Relaxed structures: VSnS4

Hydrostatic pressure was applied to VSnS4. The atoms and the lattice relaxed at each pressure.

VSnS4 (Cmmm), at 6 GPa, spin-polarized, relaxed in PBEsol (VASP):
{"group": "Cmmm", "cell": {"a": 7.836, "b": 7.889, "c": 3.688}, "sites": [["S", "4g", 0.1801, 0.5, 0], ["S", "4j", 0, 0.2106, 0.5], ["Sn", "2a", 0, 0, 0], ["V", "2c", 0, 0.5, 0.5]]}
